Relaxed structures: BaTiRuO6

The Ti and Ru atoms of BaTiRuO6 were arranged in different patterns on the sites that they share. All patterns used one cell of 18 atoms with 4 of these sites, and the atoms and the lattice relaxed.

BaTiRuO6 (P312), spin-polarized, relaxed in r2SCAN (VASP):
{"group": "P312", "cell": {"a": 5.191, "c": 5.686}, "sites": [["Ba", "1a", 0, 0, 0], ["O", "6l", 0.3997, 0.006, 0.6936], ["Ru", "1f", "2/3", "1/3", 0.5], ["Ti", "1d", "1/3", "2/3", 0.5]]}

BaTiRuO6 (P312), spin-polarized, relaxed in PBEsol (VASP):
{"group": "P312", "cell": {"a": 5.167, "c": 5.631}, "sites": [["Ba", "1a", 0, 0, 0], ["O", "6l", 0.3964, 0.0062, 0.6943], ["Ru", "1f", "2/3", "1/3", 0.5], ["Ti", "1d", "1/3", "2/3", 0.5]]}

BaTiRuO6 (P-31c), spin-polarized, unstable to distortion according to a learned potential, relaxed in PBEsol (VASP):
{"group": "P-31c", "cell": {"a": 5.168, "c": 11.259}, "sites": [["Ba", "2b", 0, 0, 0], ["O", "12i", 0.0062, 0.3966, 0.8472], ["Ru", "2d", "1/3", "2/3", 0.75], ["Ti", "2c", "1/3", "2/3", 0.25]]}

BaTiRuO6 (P-31m), unstable to distortion according to a learned potential, relaxed in PBEsol (VASP):
{"group": "P-31m", "cell": {"a": 5.241, "c": 10.959}, "sites": [["Ba", "2e", 0, 0, 0.2241], ["O", "6k", 0, 0.39, 0.5928], ["O", "6k", 0, 0.4089, 0.1025], ["Ru", "2d", "1/3", "2/3", 0.5], ["Ti", "2c", "1/3", "2/3", 0]]}
